Relaxed structures: TaNb4N5

In TaNb4N5, every N atom was replaced by C, P or As. Each began in the structure of TaNb4N5, and the atoms and the lattice relaxed within its symmetry.

TaNb4C5 (C2/m), relaxed in r2SCAN (VASP):
{"group": "C2/m", "cell": {"a": 10.508, "b": 3.165, "c": 7.76, "beta": 119.49}, "sites": [["C", "2c", 0, 0, 0.5], ["C", "4i", 0.0992, 0.5, 0.902], ["C", "4i", 0.1984, 0, 0.2975], ["Nb", "4i", 0.1013, 0.5, 0.4029], ["Nb", "4i", 0.1969, 0, 0.7968], ["Ta", "2a", 0, 0, 0]]}

TaNb4C5 (C2/m), relaxed in optB88-vdW (SIESTA):
{"group": "C2/m", "cell": {"a": 10.545, "b": 3.177, "c": 7.787, "beta": 119.5}, "sites": [["C", "2c", 0, 0, 0.5], ["C", "4i", 0.0989, 0.5, 0.9021], ["C", "4i", 0.1983, 0, 0.2973], ["Nb", "4i", 0.1012, 0.5, 0.4029], ["Nb", "4i", 0.1971, 0, 0.7972], ["Ta", "2a", 0, 0, 0]]}

TaNb4P5 (C2/m), unstable to distortion according to a learned potential, relaxed in r2SCAN (VASP):
{"group": "C2/m", "cell": {"a": 11.935, "b": 3.553, "c": 8.741, "beta": 118.17}, "sites": [["Nb", "4i", 0.1238, 0.5, 0.4335], ["Nb", "4i", 0.2177, 0, 0.8042], ["P", "2c", 0, 0, 0.5], ["P", "4i", 0.0957, 0.5, 0.885], ["P", "4i", 0.1833, 0, 0.288], ["Ta", "2a", 0, 0, 0]]}

TaNb4P5 (C2/m), unstable to distortion according to a learned potential, relaxed in PBEsol (VASP):
{"group": "C2/m", "cell": {"a": 11.87, "b": 3.514, "c": 8.641, "beta": 118.01}, "sites": [["Nb", "4i", 0.1235, 0.5, 0.4332], ["Nb", "4i", 0.2205, 0, 0.8125], ["P", "2c", 0, 0, 0.5], ["P", "4i", 0.0915, 0.5, 0.8766], ["P", "4i", 0.1839, 0, 0.2872], ["Ta", "2a", 0, 0, 0]]}

TaNb4P5 (C2/m), unstable to distortion according to a learned potential, relaxed in optB88-vdW (SIESTA):
{"group": "C2/m", "cell": {"a": 11.985, "b": 3.58, "c": 8.795, "beta": 118.35}, "sites": [["Nb", "4i", 0.121, 0.5, 0.432], ["Nb", "4i", 0.2149, 0, 0.8055], ["P", "2c", 0, 0, 0.5], ["P", "4i", 0.0943, 0.5, 0.8846], ["P", "4i", 0.1853, 0, 0.2885], ["Ta", "2a", 0, 0, 0]]}

TaNb4As5 (C2/m), unstable to distortion according to a learned potential, relaxed in PBEsol (VASP):
{"group": "C2/m", "cell": {"a": 11.904, "b": 3.419, "c": 9.77, "beta": 116.07}, "sites": [["As", "2c", 0, 0, 0.5], ["As", "4i", 0.0628, 0.5, 0.8385], ["As", "4i", 0.1893, 0, 0.2749], ["Nb", "4i", 0.1384, 0.5, 0.4432], ["Nb", "4i", 0.2399, 0, 0.8764], ["Ta", "2a", 0, 0, 0]]}

TaNb4As5 (C2/m), unstable to distortion according to a learned potential, relaxed in optB88-vdW (SIESTA):
{"group": "C2/m", "cell": {"a": 12.164, "b": 3.523, "c": 9.781, "beta": 116.39}, "sites": [["As", "2c", 0, 0, 0.5], ["As", "4i", 0.065, 0.5, 0.8449], ["As", "4i", 0.1934, 0, 0.2742], ["Nb", "4i", 0.1394, 0.5, 0.4399], ["Nb", "4i", 0.2343, 0, 0.8731], ["Ta", "2a", 0, 0, 0]]}

TaNb4C5 (C2/m), held on the lattice of TaNb4N5, relaxed in r2SCAN (VASP):
{"group": "C2/m", "cell": {"a": 10.413, "b": 3.066, "c": 7.763, "beta": 119.03}, "sites": [["C", "2c", 0, 0, 0.5], ["C", "4i", 0.0993, 0.5, 0.9017], ["C", "4i", 0.1985, 0, 0.2975], ["Nb", "4i", 0.1013, 0.5, 0.4026], ["Nb", "4i", 0.1972, 0, 0.7972], ["Ta", "2a", 0, 0, 0]]}

TaNb4C5 (C2/m), held on the lattice of TaNb4N5, relaxed in optB88-vdW (SIESTA):
{"group": "C2/m", "cell": {"a": 10.473, "b": 3.086, "c": 7.771, "beta": 119.03}, "sites": [["C", "2c", 0, 0, 0.5], ["C", "4i", 0.0991, 0.5, 0.9019], ["C", "4i", 0.1983, 0, 0.2972], ["Nb", "4i", 0.1014, 0.5, 0.4028], ["Nb", "4i", 0.1971, 0, 0.7972], ["Ta", "2a", 0, 0, 0]]}
